Computed properties of C12H32N2Se9 (C2)

C12H32N2Se9 was built from C12H32N2O9 (C2) by replacing O by Se.

Our DFT code relaxed the cell in rVV10, with our DFT code's soft PAW datasets, plane waves to 420 eV, Gaussian smearing of 0.02 eV. A copy was also relaxed with the hybrid HSE06+D3(BJ) (our DFT code).

Computing times, on virtual CPUs of a shared Intel Xeon server
Method | k-points | One run
rVV10 (our DFT code) | 3×3×2 | 86 s on 2 CPUs
TM (VASP) | 3×3×2 | not given
r2SCAN+D3(BJ) (our DFT code) | 3×3×2 | 1.7 min on 2 CPUs
HSE03 (our DFT code) | 2×2×2 | 3.1 min on 2 CPUs
HSE06+D3(BJ) (our DFT code) | 2×2×2 | 2.3 min on 2 CPUs
One run is the wall time to compute the 55-atom cell from scratch, at fixed geometry with those k-points, plus any analysis of its bands, orbitals and charges, which differs between methods. Semilocal runs correct the energies, forces and stresses of HSE03 (our DFT code) and HSE06+D3(BJ) (our DFT code) for a coarse k-mesh, and a single run's time leaves them out.

An atom moved by 1.7 Å as the cell relaxed, so its bonds may not be those that it was built with. The cell's proportions changed by 34% as it relaxed. The formation energy's elemental references include diamond-cubic C. HSE06+D3(BJ) (our DFT code): In tests on layered crystals, this functional made a layer's own lattice about 1% too small, and put the layers about 3% too close. The HSE06+D3(BJ) k-mesh is coarse, which can put its gap about 0.05 eV off.

The crystal is monoclinic (C2). Its primitive cell in extended XYZ format, in Å:
55
Lattice="6.8255 -4.0519 -0.7175 6.8255 4.0519 -0.7175 -2.1071 0 12.9034" pbc="T T T"
H 8.284 0.339 9.677
H 3.26 0.339 1.791
H 7.255 -1.959 4.643
H 4.289 -1.959 6.826
H 8.895 -1.444 5.03
H 2.649 -1.444 6.438
H 7.589 -0.245 4.927
H 3.954 -0.245 6.541
H 7.842 -2.47 7.057
H 3.702 -2.47 4.411
H 6.449 -1.401 6.915
H 5.095 -1.401 4.553
H 7.825 0.585 7.352
H 3.719 0.585 4.117
H 10.223 0.337 8.148
H 1.321 0.337 3.32
H 10.007 -0.049 6.441
H 1.537 -0.049 5.027
H 3.369 2.683 8.316
H 8.175 2.683 3.152
H 8.182 -1.95 10.682
H 3.362 -1.95 0.786
H 2.755 2.472 10.568
H 8.789 2.472 0.901
H 1.586 1.435 9.894
H 9.958 1.435 1.574
H 7.262 2.55 8.688
H 4.282 2.55 2.781
H 3.768 -1.58 11.114
H 7.776 -1.58 0.355
H -1.413 -0.245 12.091
H 12.957 -0.245 -0.622
C 6.36 -0.569 9.423
C 5.184 -0.569 2.045
C 7.857 -0.529 9.148
C 3.687 -0.529 2.321
C 7.837 -1.264 5.262
C 3.707 -1.264 6.206
C 7.534 -1.456 6.751
C 4.01 -1.456 4.717
C 8.222 -0.4 7.637
C 3.322 -0.4 3.831
C 9.747 -0.372 7.456
C 1.797 -0.372 4.013
N 8.56 -1.74 9.739
N 2.984 -1.74 1.73
Se 5.419 0.983 9.127
Se 6.125 0.983 2.341
Se 5.592 -2.178 9.973
Se 5.952 -2.178 1.496
Se 1.783 -0.799 9.229
Se 9.761 -0.799 2.24
Se 2.379 -1.096 11.561
Se 9.165 -1.096 -0.093
Se 6.826 2.75 -0.718

Property | rVV10 | HSE06+D3(BJ)
Band gap (eV) | 1.50 | 2.57
Formation energy (eV/atom) | −0.072 | −0.078
Volume per atom (Å³) | 12.75 | 12.56
Bulk modulus (GPa) | 10 | 8

In rVV10 the gap is direct; the valence edge is mainly Se p; the conduction edge is mainly Se p and C p. The machine-learned potential SevenNet-0+D3(BJ) has no result, as it relaxes the crystal to another structure.

At 0 K, rVV10 finds no imaginary vibration at the zone centre, though r2SCAN+D3(BJ) in our DFT code finds a vibration that is very soft or unstable.